Relaxed structures: Fe5Si

Films of Fe5Si with (010) faces were cut to different thicknesses. Each has the bulk's composition, and bare surfaces. The in-plane lattice was held at the bulk's, and all atoms relaxed.

Fe5Si (Cmmm), spin-polarized, relaxed in r2SCAN (doubtful):
{"group": "Cmmm", "cell": {"a": 3.015, "b": 11.709, "c": 3.924}, "sites": [["Fe", "2a", 0, 0, 0], ["Fe", "4i", 0, 0.3359, 0], ["Fe", "4j", 0, 0.1658, 0.5], ["Si", "2c", 0, 0.5, 0.5]]}

The (010) surface of Fe5Si (Cmmm), 5.9 Å film, spin-polarized, relaxed in PBEsol:
6
Lattice="3.8832 0 0 0 2.7874 0 0 0 16.93" pbc="T T F"
Fe 0 0 6.54
Fe 1.942 1.394 6.57
Si 1.942 0 8.465
Fe 0 1.394 8.465
Fe 0 0 10.39
Fe 1.942 1.394 10.36

The (010) surface of Fe5Si (Cmmm), 5.9 Å film, spin-polarized, relaxed in r2SCAN (doubtful):
6
Lattice="3.9237 0 0 0 3.015 0 0 0 16.93" pbc="T T F"
Fe 1.962 1.508 6.488
Fe 0 0 6.593
Si 1.962 0 8.465
Fe 0 1.508 8.465
Fe 0 0 10.337
Fe 1.962 1.508 10.442

The (010) surface of Fe5Si (Cmmm), 11.8 Å film, spin-polarized, relaxed in PBEsol:
12
Lattice="3.8832 0 0 0 2.7874 0 0 0 22.8269" pbc="T T F"
Fe 0 0 6.51
Fe 1.942 1.394 6.581
Fe 0 1.394 8.445
Si 1.942 0 8.497
Fe 0 0 10.419
Fe 1.942 1.394 10.433
Fe 1.942 0 12.393
Fe 0 1.394 12.408
Si 1.942 1.394 14.33
Fe 0 0 14.382
Fe 1.942 0 16.246
Fe 0 1.394 16.317

The (010) surface of Fe5Si (Cmmm), 11.8 Å film, spin-polarized, relaxed in r2SCAN (doubtful):
12
Lattice="3.9237 0 0 0 3.015 0 0 0 22.8269" pbc="T T F"
Fe 1.962 1.508 6.545
Fe 0 0 6.581
Si 1.962 0 8.508
Fe 0 1.508 8.456
Fe 0 0 10.396
Fe 1.962 1.508 10.432
Fe 1.962 0 12.395
Fe 0 1.508 12.431
Si 1.962 1.508 14.319
Fe 0 0 14.371
Fe 0 1.508 16.246
Fe 1.962 0 16.282

The (010) surface of Fe5Si (Cmmm), 17.7 Å film, spin-polarized, relaxed in PBEsol:
18
Lattice="3.8832 0 0 0 2.7874 0 0 0 28.7238" pbc="T T F"
Fe 0 0 6.509
Fe 1.942 1.394 6.581
Fe 0 1.394 8.44
Si 1.942 0 8.498
Fe 0 0 10.411
Fe 1.942 1.394 10.437
Fe 1.942 0 12.401
Fe 0 1.394 12.401
Fe 0 0 14.362
Si 1.942 1.394 14.362
Fe 1.942 0 16.323
Fe 0 1.394 16.323
Fe 0 0 18.313
Fe 1.942 1.394 18.286
Si 1.942 0 20.226
Fe 0 1.394 20.284
Fe 1.942 1.394 22.143
Fe 0 0 22.215

The (010) surface of Fe5Si (Cmmm), 17.7 Å film, spin-polarized, relaxed in r2SCAN (doubtful):
18
Lattice="3.9237 0 0 0 3.015 0 0 0 28.7238" pbc="T T F"
Fe 0 0 6.606
Fe 1.962 1.508 6.564
Si 1.962 0 8.525
Fe 0 1.508 8.479
Fe 0 0 10.418
Fe 1.962 1.508 10.452
Fe 1.962 0 12.423
Fe 0 1.508 12.441
Fe 0 0 14.362
Si 1.962 1.508 14.362
Fe 1.962 0 16.301
Fe 0 1.508 16.283
Fe 0 0 18.305
Fe 1.962 1.508 18.272
Si 1.962 0 20.199
Fe 0 1.508 20.244
Fe 0 0 22.118
Fe 1.962 1.508 22.16
